Computed properties of In5PSb4 (I-4)

This crystal was modelled from Ga5PSb4 (I-4; itself made from GaSb by substitution) by replacing Ga by In.

How was it computed?
Structure relaxed by r2SCAN in our DFT code. Also run on that structure: the hybrid HSE06 (VASP).

Computing times, on virtual CPUs of a shared AMD EPYC server
Method | k-points | One run
r2SCAN (our DFT code) | 5×5×5 | 2 min on 1 CPU
SCAN (GPAW) | 5×5×5 | not given
LMBJ (VASP) | 5×5×5 | not given
B3PW91 (VASP) | 3×3×3 | not given
HSE06 (VASP) | 3×3×3 | not given
One run is the wall time to compute the 10-atom cell from scratch, at fixed geometry with those k-points, plus any analysis of its bands, orbitals and charges, which differs between methods.

Spin-orbit coupling is left out of the properties listed below, though the crystal holds Sb. The formation energy's elemental references include orthorhombic P. For the thermal conductivity, force constants were fitted to randomly displaced supercells, with k-meshes of their own, for the phonons' Boltzmann equation with three-phonon, four-phonon and isotope scattering. The crystal is perfect, ordered and at its 0 K volume, and conduction and scattering by electrons are left out. With r2SCAN or PBEsol, half of about 90 measured crystals came within a fifth and nine in ten within a factor of 2, not counting the softest and most anharmonic, for which no value is given. Where a gap was too narrow for Born charges, long-range dipole forces are left out, which in tests changed a value by up to about 10%. A random alloy can conduct several times less than an ordered one, and tens of times less if its masses differ widely. A learned potential lacks long-range dipole forces, and is typically 10 to 25% from DFT.

Where are the atoms?
The crystal is tetragonal (I-4). Its primitive cell in JSON:
{"lattice_angstrom": [[-5.0725, 5.0725, 3.2117], [5.0725, -5.0725, 3.2117], [5.0725, 5.0725, -3.2117]], "species": ["P", "In", "In", "In", "In", "In", "Sb", "Sb", "Sb", "Sb"], "fractional": [[0.25, 0.75, 0.5], [0.928, 0.7094, 0.5946], [0.6666, 0.072, 0.7814], [0.5, 0.5, 0.0], [0.2905, 0.8851, 0.2186], [0.1149, 0.3334, 0.4054], [0.8511, 0.5452, 0.8954], [0.6498, 0.9557, 0.1046], [0.4548, 0.3502, 0.3059], [0.0443, 0.1489, 0.6941]]}

What is known of its stability?
At 0 K, r2SCAN finds no imaginary vibration at the zone centre.

What does the calculation predict?
Property | Method and value
Band gap (eV) | r2SCAN gives 0.17, HSE06 gives 0.41
Formation energy (eV/atom) | r2SCAN gives −0.256
Volume per atom (Å³) | r2SCAN gives 33.06
Mean lattice thermal conductivity at 300 K (W/(m K)) | r2SCAN gives 10.9

The r2SCAN gap is so narrow that the bands may be crossed or inverted. The machine-learned potential PET-OMat-S+D3(BJ) disagrees on the formation energy, giving −0.052 eV/atom. Local-orbital vdW-DF-cx in the program SIESTA disagrees on the formation energy, giving −0.066 eV/atom.